AgSe3 (Im-3m)

AgSe3 was built from AgTe3 (R3m) by replacing Te by Se.

PBE: plane-wave DFT (VASP), gave the structure
PET-OMat-S: machine-learned potential, relaxed for itself
PBEsol: plane-wave DFT (GPAW), relaxed for itself

Computing times, on virtual CPUs of a shared server
Method | k-points | One run
PBE (VASP) | 9×9×9 | not given
PBEsol (GPAW) | 9×9×9 | 2.2 min on 2 CPUs
SCAN (VASP) | 9×9×9 | not given
PET-OMat-S | n/a | under 1 s on 1 CPU
One run is the wall time to compute the 4-atom cell from scratch, at fixed geometry with those k-points, plus any analysis of its bands, orbitals and charges, which differs between methods.

The density of states is a broadened average over interpolated bands, and can be 20% or more from the value at the Fermi level itself. The orbitals' densities at the program's own Fermi level add up to more than the PBE density of states. Two such values in three are over 10% too low, and some by half. The Fermi velocity is from interpolated bands, which at times puts it 10 to 20% too low.

The crystal is cubic (Im-3m). Its primitive cell in fractional coordinates:
a, b, c = 4.827, 4.827, 4.827 Å; α, β, γ = 109.47°, 109.47°, 109.47°
Ag 0.006 0.006 0.006
Se 0.506 0.006 0.506
Se 0.506 0.506 0.006
Se 0.006 0.506 0.506

Property | Method and value
Formation energy (eV/atom) | PBE gives 0.035, PET-OMat-S gives 0.049, PBEsol gives −0.012
Volume per atom (Å³) | PBE gives 21.64, PET-OMat-S gives 21.47, PBEsol gives 20.43
Bulk modulus (GPa) | PBE gives 70, PET-OMat-S gives 72
Density of states at E_F (states/eV per atom) | PBE gives 0.47, PBEsol gives 0.44
Shear modulus (GPa) | PBE gives 29, PET-OMat-S gives 16
Debye temperature from elasticity (K) | PBE gives 252, PET-OMat-S gives 188
Highest phonon at Γ (cm⁻¹) | PBE gives 155, PET-OMat-S gives 134
Mean Fermi velocity (10⁵ m/s) | PBE gives 7.4, PBEsol gives 7.9

It has no band gap in PBE, and the states at the Fermi level are mainly Se p and Ag d.

At 0 K, PBE finds no imaginary vibration at the zone centre, though PET-OMat-S finds it unstable, with imaginary vibration in a supercell of 32 atoms (down to 27i cm⁻¹). In PBE it is unstable against its elements.